Orthorhombic In5P2As2Sb from first principles

This crystal was derived from Al5P2As2Sb (Imm2; itself made from AlAs by substitution) by replacing Al by In.

Structure relaxed by PBEsol in our DFT code. Also run on that structure: the hybrid HSE06+D3(BJ) (our DFT code). Relaxed separately: the machine-learned potential PET-MAD-S 1.6.

Computing times, on virtual CPUs of a shared Intel Xeon (Granite Rapids) server
Method | k-points | One run
PBEsol (our DFT code) | 6×6×6 | 3.7 min on 1 CPU
r2SCAN (VASP) | 6×6×6 | not given
HSE06+D3(BJ) (our DFT code) | 3×3×3 | 4.6 min on 2 CPUs
PET-MAD-S 1.6 | n/a | under 1 s on 1 CPU
One run is the wall time to compute the 10-atom cell from scratch, at fixed geometry with those k-points, plus any analysis of its bands, orbitals and charges, which differs between methods.

The formation energy's elemental references include orthorhombic P.

The crystal is orthorhombic (Imm2). Its primitive cell in JSON:
{"lattice_angstrom": [[0.0, -4.3117, 0.0], [-4.3116, 0.0, 0.0], [2.1558, -2.1559, -15.1814]], "species": ["In", "In", "In", "In", "In", "P", "P", "As", "As", "Sb"], "fractional": [[0.997, 0.003, 0.006], [0.4042, 0.5958, 0.1916], [0.8045, 0.1955, 0.3911], [0.2043, 0.7957, 0.5913], [0.59, 0.41, 0.8199], [0.9506, 0.5494, 0.0987], [0.5435, 0.9565, 0.9131], [0.3543, 0.1457, 0.2914], [0.7544, 0.7456, 0.4913], [0.1472, 0.3528, 0.7056]]}

Property | PBEsol | HSE06+D3(BJ) | PET-MAD-S 1.6
Band gap (eV) | 0.00 | 0.55 | n/a
Formation energy (eV/atom) | −0.151 | n/a | −0.327
Volume per atom (Å³) | 28.22 | n/a | 28.49
Bulk modulus (GPa) | 56 | n/a | 56
Highest TO phonon at Γ (cm⁻¹) | 300 | n/a | 305

It has no band gap in PBEsol.

At 0 K, PBEsol finds no imaginary vibration at the zone centre.